Relaxed structures: In5P4As

Films of In5P4As with (11-20) faces were cut to different thicknesses. Each has the bulk's composition, and bare surfaces. Indices refer to the conventional cell of the ordered crystal (R3m). On the cubic axes of the simpler crystal in which P and As aren't told apart, (11-20) is of the type {110}. The in-plane lattice was held at the bulk's, and all atoms relaxed.

The (11-20) surface of In5P4As (R3m), 4.2 Å film, relaxed in PBE (VASP):
20
Lattice="17.5074 0 0 -1.0296 7.2812 0 0 0 15.1228" pbc="T T F"
As 11.468 0.206 6.113
P 4.276 1.637 6.301
P 14.578 3.172 6.297
P 7.352 4.518 6.288
P 0.157 6.051 6.3
In 13.775 0.929 7.205
In 16.844 3.835 7.246
In 9.614 5.225 7.231
In 6.537 2.308 7.257
In 2.423 6.706 7.252
In 17.359 0.194 7.877
In 10.129 1.585 7.892
In 2.938 3.065 7.87
In 13.26 4.569 7.918
In 6.022 5.948 7.866
P 7.867 0.877 8.835
P 0.672 2.41 8.823
P 3.761 5.278 8.822
P 14.063 6.813 8.826
As 10.953 3.847 9.01

The (11-20) surface of In5P4As (R3m), 6.4 Å film, relaxed in PBE (VASP):
30
Lattice="17.5074 0 0 -1.0296 7.2812 0 0 0 17.2456" pbc="T T F"
As 11.3 0.417 6.158
P 4.103 1.817 6.302
P 14.464 3.296 6.297
P 7.141 4.722 6.298
P 0.002 6.204 6.302
In 9.578 5.235 6.807
In 13.81 0.896 6.854
In 6.526 2.323 6.876
In 16.885 3.805 6.871
In 2.425 6.707 6.875
P 7.838 0.924 8.623
In 10.437 1.222 8.623
P 0.672 2.406 8.623
In 3.257 2.735 8.623
As 10.963 3.854 8.623
In 13.639 4.205 8.623
P 3.726 5.307 8.623
In 6.314 5.636 8.623
P 14.069 6.786 8.623
In -0.848 7.118 8.623
In 13.81 0.896 10.391
In 6.526 2.323 10.369
In 16.885 3.805 10.374
In 9.578 5.235 10.439
In 2.425 6.707 10.37
P 4.103 1.817 10.944
P 14.464 3.296 10.948
P 7.141 4.722 10.948
P 0.002 6.204 10.944
As 11.3 0.417 11.088

The (11-20) surface of In5P4As (R3m), 8.5 Å film, relaxed in PBE (VASP):
40
Lattice="17.5074 0 0 -1.0296 7.2812 0 0 0 19.3684" pbc="T T F"
As 11.317 0.403 6.079
P 4.094 1.81 6.296
P 14.466 3.299 6.291
P 7.142 4.713 6.284
P 0.018 6.195 6.294
In 9.544 5.287 6.911
In 13.76 0.943 6.973
In 6.473 2.361 7.005
In 16.843 3.849 7.009
In 2.395 6.743 7.016
In 10.344 1.322 8.411
In 3.179 2.809 8.497
In 13.551 4.294 8.491
In 6.258 5.707 8.498
In -0.918 7.198 8.484
P 7.79 0.968 8.682
P 0.621 2.454 8.705
As 10.907 3.91 8.693
P 3.696 5.347 8.701
P 14.028 6.841 8.683
As 11.422 0.27 10.675
P 4.211 1.706 10.667
P 14.543 3.201 10.685
P 7.275 4.608 10.686
P 0.106 6.095 10.664
In 14.066 0.653 10.877
In 6.773 2.066 10.87
In -0.404 3.558 10.884
In 2.664 6.45 10.872
In 9.829 4.962 10.957
In 17.358 0.208 12.359
In 2.91 3.102 12.353
In 13.245 4.584 12.396
In 5.958 6.002 12.363
In 10.059 1.647 12.458
P 7.657 1.072 13.084
P 0.533 2.554 13.075
P 3.579 5.451 13.072
P 13.951 6.94 13.077
As 10.802 4.043 13.289
